Relaxed structures: CaLaAl2Si2

In CaLaAl2Si2, every Ca atom was replaced by Sc, Sr or Y. Each began in the structure of CaLaAl2Si2, and the atoms and the lattice relaxed within its symmetry.

CaLaAl2Si2 (P-3m1), relaxed in WC (GPAW):
{"group": "P-3m1", "cell": {"a": 4.201, "c": 8.67}, "sites": [["Al", "2d", "1/3", "2/3", 0.2477], ["Ca", "1a", 0, 0, 0], ["La", "1b", 0, 0, 0.5], ["Si", "2d", "1/3", "2/3", 0.7573]]}

CaLaAl2Si2 (P-3m1), relaxed in LAK (VASP):
{"group": "P-3m1", "cell": {"a": 4.2, "c": 9.005}, "sites": [["Al", "2d", "1/3", "2/3", 0.2482], ["Ca", "1a", 0, 0, 0], ["La", "1b", 0, 0, 0.5], ["Si", "2d", "1/3", "2/3", 0.7645]]}

CaLaAl2Si2 (P-3m1), relaxed in TM (VASP):
{"group": "P-3m1", "cell": {"a": 4.193, "c": 8.625}, "sites": [["Al", "2d", "1/3", "2/3", 0.2455], ["Ca", "1a", 0, 0, 0], ["La", "1b", 0, 0, 0.5], ["Si", "2d", "1/3", "2/3", 0.7589]]}

CaLaAl2Si2 (P-3m1), relaxed in HSE06 (our DFT code):
{"group": "P-3m1", "cell": {"a": 4.199, "c": 8.865}, "sites": [["Al", "2d", "1/3", "2/3", 0.2506], ["Ca", "1a", 0, 0, 0], ["La", "1b", 0, 0, 0.5], ["Si", "2d", "1/3", "2/3", 0.7612]]}

ScLaAl2Si2 (P-3m1), relaxed in PBEsol (our DFT code):
{"group": "P-3m1", "cell": {"a": 4.167, "c": 7.877}, "sites": [["Al", "2d", "1/3", "2/3", 0.2271], ["La", "1b", 0, 0, 0.5], ["Sc", "1a", 0, 0, 0], ["Si", "2d", "1/3", "2/3", 0.7784]]}

ScLaAl2Si2 (P-3m1), relaxed in WC (GPAW):
{"group": "P-3m1", "cell": {"a": 4.17, "c": 7.91}, "sites": [["Al", "2d", "1/3", "2/3", 0.227], ["La", "1b", 0, 0, 0.5], ["Sc", "1a", 0, 0, 0], ["Si", "2d", "1/3", "2/3", 0.7784]]}

ScLaAl2Si2 (P-3m1), relaxed in LAK (VASP):
{"group": "P-3m1", "cell": {"a": 4.17, "c": 8.234}, "sites": [["Al", "2d", "1/3", "2/3", 0.2273], ["La", "1b", 0, 0, 0.5], ["Sc", "1a", 0, 0, 0], ["Si", "2d", "1/3", "2/3", 0.7828]]}

ScLaAl2Si2 (P-3m1), relaxed in TM (VASP):
{"group": "P-3m1", "cell": {"a": 4.162, "c": 7.89}, "sites": [["Al", "2d", "1/3", "2/3", 0.2258], ["La", "1b", 0, 0, 0.5], ["Sc", "1a", 0, 0, 0], ["Si", "2d", "1/3", "2/3", 0.7787]]}

ScLaAl2Si2 (P-3m1), relaxed in HSE06 (our DFT code):
{"group": "P-3m1", "cell": {"a": 4.162, "c": 8.079}, "sites": [["Al", "2d", "1/3", "2/3", 0.2293], ["La", "1b", 0, 0, 0.5], ["Sc", "1a", 0, 0, 0], ["Si", "2d", "1/3", "2/3", 0.7806]]}

SrLaAl2Si2 (P-3m1), relaxed in PBEsol (our DFT code):
{"group": "P-3m1", "cell": {"a": 4.22, "c": 9.006}, "sites": [["Al", "2d", "1/3", "2/3", 0.2564], ["La", "1b", 0, 0, 0.5], ["Si", "2d", "1/3", "2/3", 0.7425], ["Sr", "1a", 0, 0, 0]]}

SrLaAl2Si2 (P-3m1), relaxed in WC (GPAW):
{"group": "P-3m1", "cell": {"a": 4.223, "c": 9.056}, "sites": [["Al", "2d", "1/3", "2/3", 0.2574], ["La", "1b", 0, 0, 0.5], ["Si", "2d", "1/3", "2/3", 0.7426], ["Sr", "1a", 0, 0, 0]]}

SrLaAl2Si2 (P-3m1), relaxed in LAK (VASP):
{"group": "P-3m1", "cell": {"a": 4.229, "c": 9.388}, "sites": [["Al", "2d", "1/3", "2/3", 0.2582], ["La", "1b", 0, 0, 0.5], ["Si", "2d", "1/3", "2/3", 0.7501], ["Sr", "1a", 0, 0, 0]]}

SrLaAl2Si2 (P-3m1), relaxed in TM (VASP):
{"group": "P-3m1", "cell": {"a": 4.215, "c": 9.027}, "sites": [["Al", "2d", "1/3", "2/3", 0.2566], ["La", "1b", 0, 0, 0.5], ["Si", "2d", "1/3", "2/3", 0.7446], ["Sr", "1a", 0, 0, 0]]}

SrLaAl2Si2 (P-3m1), relaxed in HSE06 (our DFT code):
{"group": "P-3m1", "cell": {"a": 4.225, "c": 9.225}, "sites": [["Al", "2d", "1/3", "2/3", 0.2587], ["La", "1b", 0, 0, 0.5], ["Si", "2d", "1/3", "2/3", 0.7462], ["Sr", "1a", 0, 0, 0]]}

YLaAl2Si2 (P-3m1), relaxed in PBEsol (our DFT code):
{"group": "P-3m1", "cell": {"a": 4.187, "c": 8.259}, "sites": [["Al", "2d", "1/3", "2/3", 0.2433], ["La", "1b", 0, 0, 0.5], ["Si", "2d", "1/3", "2/3", 0.7676], ["Y", "1a", 0, 0, 0]]}

YLaAl2Si2 (P-3m1), relaxed in WC (GPAW):
{"group": "P-3m1", "cell": {"a": 4.189, "c": 8.293}, "sites": [["Al", "2d", "1/3", "2/3", 0.2432], ["La", "1b", 0, 0, 0.5], ["Si", "2d", "1/3", "2/3", 0.7682], ["Y", "1a", 0, 0, 0]]}

YLaAl2Si2 (P-3m1), relaxed in LAK (VASP):
{"group": "P-3m1", "cell": {"a": 4.19, "c": 8.66}, "sites": [["Al", "2d", "1/3", "2/3", 0.2446], ["La", "1b", 0, 0, 0.5], ["Si", "2d", "1/3", "2/3", 0.7725], ["Y", "1a", 0, 0, 0]]}

YLaAl2Si2 (P-3m1), relaxed in TM (VASP):
{"group": "P-3m1", "cell": {"a": 4.182, "c": 8.287}, "sites": [["Al", "2d", "1/3", "2/3", 0.2419], ["La", "1b", 0, 0, 0.5], ["Si", "2d", "1/3", "2/3", 0.7671], ["Y", "1a", 0, 0, 0]]}

YLaAl2Si2 (P-3m1), relaxed in HSE06 (our DFT code):
{"group": "P-3m1", "cell": {"a": 4.183, "c": 8.481}, "sites": [["Al", "2d", "1/3", "2/3", 0.2458], ["La", "1b", 0, 0, 0.5], ["Si", "2d", "1/3", "2/3", 0.7705], ["Y", "1a", 0, 0, 0]]}

YLaAl2Si2 (P-3m1), held on the lattice of CaLaAl2Si2, relaxed in r2SCAN (our DFT code):
{"group": "P-3m1", "cell": {"a": 4.204, "c": 8.91}, "sites": [["Al", "2d", "1/3", "2/3", 0.2508], ["La", "1b", 0, 0, 0.5], ["Si", "2d", "1/3", "2/3", 0.7778], ["Y", "1a", 0, 0, 0]]}

YLaAl2Si2 (P-3m1), held on the lattice of CaLaAl2Si2, relaxed in PBEsol (our DFT code):
{"group": "P-3m1", "cell": {"a": 4.198, "c": 8.616}, "sites": [["Al", "2d", "1/3", "2/3", 0.2483], ["La", "1b", 0, 0, 0.5], ["Si", "2d", "1/3", "2/3", 0.7732], ["Y", "1a", 0, 0, 0]]}

YLaAl2Si2 (P-3m1), held on the lattice of CaLaAl2Si2, relaxed in WC (GPAW):
{"group": "P-3m1", "cell": {"a": 4.201, "c": 8.67}, "sites": [["Al", "2d", "1/3", "2/3", 0.2487], ["La", "1b", 0, 0, 0.5], ["Si", "2d", "1/3", "2/3", 0.7744], ["Y", "1a", 0, 0, 0]]}

YLaAl2Si2 (P-3m1), held on the lattice of CaLaAl2Si2, relaxed in LAK (VASP):
{"group": "P-3m1", "cell": {"a": 4.2, "c": 9.004}, "sites": [["Al", "2d", "1/3", "2/3", 0.2491], ["La", "1b", 0, 0, 0.5], ["Si", "2d", "1/3", "2/3", 0.7781], ["Y", "1a", 0, 0, 0]]}

YLaAl2Si2 (P-3m1), held on the lattice of CaLaAl2Si2, relaxed in TM (VASP):
{"group": "P-3m1", "cell": {"a": 4.193, "c": 8.625}, "sites": [["Al", "2d", "1/3", "2/3", 0.2452], ["La", "1b", 0, 0, 0.5], ["Si", "2d", "1/3", "2/3", 0.7706], ["Y", "1a", 0, 0, 0]]}

YLaAl2Si2 (P-3m1), held on the lattice of CaLaAl2Si2, relaxed in HSE06 (our DFT code):
{"group": "P-3m1", "cell": {"a": 4.199, "c": 8.865}, "sites": [["Al", "2d", "1/3", "2/3", 0.2514], ["La", "1b", 0, 0, 0.5], ["Si", "2d", "1/3", "2/3", 0.7772], ["Y", "1a", 0, 0, 0]]}
